Trigonal Fe2Co4InSi from first principles

Fe2Co4InSi was derived from Fe2Co4ZnSi (R-3m; itself made from Co2FeAl by substitution) by replacing Zn by In.

How was it computed?
We optimised the atoms and lattice with plane-wave PBEsol in VASP, keeping the symmetry. We then ran r2SCAN (VASP) and WC (Quantum ESPRESSO) on the result. For comparison we relaxed it with the machine-learned potential PET-OMat-S.

Computing times, on virtual CPUs of a shared server
Method | k-points | One run
PBEsol (VASP) | 11×11×11 | not given
WC (Quantum ESPRESSO) | 11×11×11 | 3.5 min on 16 CPUs
r2SCAN (VASP) | 11×11×11 | not given
PET-OMat-S | n/a | under 1 s on 1 CPU
One run is the wall time to compute the 8-atom cell from scratch, at fixed geometry with those k-points, plus any analysis of its bands, orbitals and charges, which differs between methods.

The density of states is a broadened average over interpolated bands, and can be 20% or more from the value at the Fermi level itself. The spins were started parallel, and another order may lie lower.

Where are the atoms?
The crystal is trigonal, R-3m (No. 166, hexagonal axes), with a = 4.020 Å, c = 20.106 Å. Its sites are Si 3b (0, 0, 1/2); Fe 6c (0, 0, 0.2486); Co 6c (0, 0, 0.3858), 6c (0, 0, 0.1310); In 3a (0, 0, 0).

What is known of its stability?
At 0 K, PET-OMat-S finds no imaginary vibration in a supercell of 32 atoms.

What does the calculation predict?
Property | Method and value
Formation energy (eV/atom) | PBEsol gives −0.175, PET-OMat-S gives −0.152
Spin moment per atom (μB) | PBEsol gives 1.29, r2SCAN gives 1.37, WC gives 1.32
Volume per atom (Å³) | PBEsol gives 11.72, PET-OMat-S gives 12.22
Bulk modulus (GPa) | PET-OMat-S gives 181
Density of states at E_F (states/eV per atom) | PBEsol gives 0.66, r2SCAN gives 0.16, WC gives 0.55

It has no band gap in PBEsol, and the states at the Fermi level are mainly Co d and Fe d.